Crystal record: TiSnSi2O8 (Immm)

TiSnSi2O8 was built from GeSiO4 (Cmmm; itself made from SiO2 by substitution) by replacing 50% of the Ge by Sn in an ordered pattern, then replacing Ge by Ti.

Structure relaxed by PBEsol in the program VASP. Also run on that structure: revTPSS (VASP). Relaxed separately: the machine-learned potential SevenNet-0.

Computing times, on virtual CPUs of a shared server
Method | k-points | One run
PBEsol (VASP) | 6×6×6 | 3.2 min on 1 CPU
revTPSS (VASP) | 6×6×6 | 4.7 min on 2 CPUs
SevenNet-0 | n/a | under 1 s on 1 CPU
One run is the wall time to compute the 12-atom cell from scratch, at fixed geometry with those k-points, plus any analysis of its bands, orbitals and charges, which differs between methods.

Band gap (eV): PBEsol gives 1.86, revTPSS gives 2.06
Formation energy (eV/atom): PBEsol gives −2.534, SevenNet-0 gives −2.411
Volume per atom (Å³): PBEsol gives 9.54, SevenNet-0 gives 9.73
Bulk modulus (GPa): SevenNet-0 gives 231
Harmonic-mean hole mass (m_e): PBEsol gives 1.60

In PBEsol the gap is nearly direct; the valence edge is mainly O p; the conduction edge is mainly Ti d.

At 0 K, SevenNet-0 finds no imaginary vibration at the zone centre.

The crystal is orthorhombic (Immm). Its primitive cell in extended XYZ format, in Å:
12
Lattice="3.1843 -3.1398 2.8617 -3.1843 3.1398 2.8617 -3.1843 -3.1398 2.8617" pbc="T T T"
O -2.03 0 2.862
O 1.139 -3.14 2.862
O -3.184 -1.784 7.076
O -3.184 -1.784 4.371
O -1.155 -3.14 5.723
O -1.139 -3.14 2.862
O 0 -1.356 4.214
O 0 -1.356 1.509
Si 0 -3.14 4.296
Si -3.184 0 4.289
Sn 0 0 0
Ti 0 0 2.862

Ti has 6 O at 1.92 to 2.03 Å; Si has 6 O at 1.79 to 1.84 Å; Sn has 6 O at 2.03 to 2.05 Å.